Crystal record: ZrSnS4 (Pc)

The starting structure is that of ZrO2 (P2_1/c), with half of the Zr replaced by Sn and O replaced by S in one ordered arrangement.

How was it computed?
PBEsol: plane-wave DFT (GPAW), gave the structure
G0W0@PBE: many-body GW (VASP), at the PBEsol geometry
SevenNet-l3i5: machine-learned potential, relaxed for itself

Computing times, on virtual CPUs of a shared server
Method | k-points | One run
PBEsol (GPAW) | 4×4×4 | 2.8 min on 4 CPUs
r2SCAN (VASP) | 4×4×4 | not given
HSE06 (VASP) | 2×2×2 | not given
G0W0@PBE (VASP) | 2×2×2 | not given
SevenNet-l3i5 | n/a | under 1 s on 1 CPU
One run is the wall time to compute the 12-atom cell from scratch, at fixed geometry with those k-points, plus any analysis of its bands, orbitals and charges, which differs between methods.

The G0W0@PBE k-mesh misses a band edge, which was reached by a step of 0.15 eV along the PBEsol bands. The formation energy's elemental references include the S8 molecule.

Where are the atoms?
data_ZrSnS4
_symmetry_space_group_name_H-M 'Pc'
_symmetry_Int_Tables_number 7
_cell_length_a 6.043
_cell_length_b 6.475
_cell_length_c 6.326
_cell_angle_alpha 90
_cell_angle_beta 97.81
_cell_angle_gamma 90
loop_
_atom_site_label
_atom_site_fract_x
_atom_site_fract_y
_atom_site_fract_z
S1 0.0965 0.1557 0.289
S2 0.5734 0.0496 0.9912
S3 0.445 0.5078 0.0343
S4 0.899 0.6411 0.1971
Zr1 0.7129 0.3061 0.3059
Sn1 0.2732 0.1788 0.6824

Zr has 7 S at 2.53 to 2.77 Å; Sn has 7 S at 2.52 to 3.15 Å.

What is known of its stability?
At 0 K, SevenNet-l3i5 finds no imaginary vibration at the zone centre.

What does the calculation predict?
Method | Band gap (eV) | Formation energy (eV/atom) | Volume per atom (Å³) | Bulk modulus (GPa)
PBEsol | 0.28 | −0.904 | 20.44 | n/a
G0W0@PBE | 0.76 | n/a | n/a | n/a
SevenNet-l3i5 | n/a | −0.790 | 21.20 | 52